K2Li2HfS4 (C2/m)

K2Li2HfS4 was modelled from K2Li2HfSe4 (C2/m) by replacing Se by S.

Our DFT code relaxed the cell in HSE06, with our DFT code's soft PAW datasets, plane waves to 420 eV, Gaussian smearing of 0.02 eV, and energies, forces and stresses corrected to twice the k-points along each axis by r2SCAN's change. A copy was also relaxed with r2SCAN (our DFT code) and the machine-learned potential PET-OMAD-S+D3(BJ).

Computing times, on virtual CPUs of a shared AMD EPYC server
Method | k-points | One run
HSE06 (our DFT code) | 4×2×4 | 54 s on 1 CPU
r2SCAN (our DFT code) | 7×4×7 | 60 s on 1 CPU
SCAN (VASP) | 7×4×7 | not given
MGGAC (VASP) | 7×4×7 | not given
HISS (our DFT code) | 4×2×4 | 58 s on 1 CPU
PET-OMAD-S+D3(BJ) | n/a | under 1 s on 1 CPU
One run is the wall time to compute the 9-atom cell from scratch, at fixed geometry with those k-points, plus any analysis of its bands, orbitals and charges, which differs between methods. Semilocal runs correct the energies, forces and stresses of HSE06 (our DFT code) and HISS (our DFT code) for a coarse k-mesh, and a single run's time leaves them out.

The formation energy's elemental references include the S8 molecule. The HSE06 k-mesh is coarse, which can put its gap about 0.05 eV off.

data_K2Li2HfS4
_symmetry_space_group_name_H-M 'C2/m'
_symmetry_Int_Tables_number 12
_cell_length_a 14.34
_cell_length_b 3.865
_cell_length_c 7.42
_cell_angle_alpha 90
_cell_angle_beta 110.2
_cell_angle_gamma 90
loop_
_atom_site_label
_atom_site_fract_x
_atom_site_fract_y
_atom_site_fract_z
Li1 0.3191 0 0.0159
K1 0.1386 0 0.5599
S1 0.1889 0 0.1667
S2 0.4855 0 0.2243
Hf1 0 0 0

At 0 K, PBEsol in our DFT code finds no imaginary vibration at the zone centre.

Property | Method and value
Band gap (eV) | HSE06 gives 2.46, r2SCAN gives 1.85
Formation energy (eV/atom) | HSE06 gives −1.582, r2SCAN gives −1.678, PET-OMAD-S+D3(BJ) gives −1.617
Volume per atom (Å³) | HSE06 gives 21.44, r2SCAN gives 21.35, PET-OMAD-S+D3(BJ) gives 19.62
Bulk modulus (GPa) | HSE06 gives 39, r2SCAN gives 41, PET-OMAD-S+D3(BJ) gives 45
Shear modulus (GPa) | HSE06 gives 24, r2SCAN gives 26, PET-OMAD-S+D3(BJ) gives 30

In HSE06 the gap is direct.